Hexagonal Ta2SiC from first principles

This crystal was modelled from Ta2GaC (P63/mmc) by replacing Ga by Si.

Method
Structure relaxed by r2SCAN in our DFT code. Relaxed separately: the hybrid HSE06 (our DFT code) and PBEsol (our DFT code).

Computing times, on virtual CPUs of a shared AMD EPYC server
Method | k-points | One run
r2SCAN (our DFT code) | 13×13×3 | 33 s on 1 CPU
PBEsol (our DFT code) | 13×13×3 | 14 s on 1 CPU
OFR2 (VASP) | 13×13×3 | not given
revTPSS (VASP) | 13×13×3 | not given
HSE06 (our DFT code) | 11×11×3 | 33 s on 4 CPUs
One run is the wall time to compute the 8-atom cell from scratch, at fixed geometry with those k-points, plus any analysis of its bands, orbitals and charges, which differs between methods.

The formation energy's elemental references include diamond-cubic C. The resistivity is only the part that phonons cause in a perfect, ordered crystal, by the Boltzmann equation with harmonic phonons and no thermal expansion. In tests, half of 74 compounds measured 1.1 to 2 times r2SCAN's value, or 1.2 to 2.1 times PBEsol's, in part from their defects. A quarter measured more, carbides often several times as much, and a few about a third less than was computed. Spin-orbit coupling is left out, and can matter with Ta: in tests with Ta, W, Re, Ir and Pt, leaving it out put the resistivity 4 to 36% low. The mean over directions is the inverse of the mean conductivity, and is near a polycrystal's value. HSE06 tends to make a metal's bands too wide and its moments too large, so a GGA is often nearer to measurement.

Structure
Hexagonal, P63/mmc (No. 194), with a = 3.215 Å, c = 12.256 Å
C 2a (0, 0, 0)
Si 2c (1/3, 2/3, 1/4)
Ta 4f (2/3, 1/3, 0.0971)

Properties
Property | Method and value
Formation energy (eV/atom) | r2SCAN gives −0.595, HSE06 gives −0.640, PBEsol gives −0.615
Volume per atom (Å³) | r2SCAN gives 13.72, HSE06 gives 13.63, PBEsol gives 13.52
Resistivity from phonons at 300 K (mean over directions), in μΩ cm | r2SCAN gives 18.6, PBEsol gives 15.4
Bulk modulus (GPa) | HSE06 gives 242, PBEsol gives 238

It has no band gap in r2SCAN, and the states at the Fermi level are mainly Ta d. It has none in HSE06 either.

Stability
At 0 K, r2SCAN finds no imaginary vibration in a supercell of 400 atoms.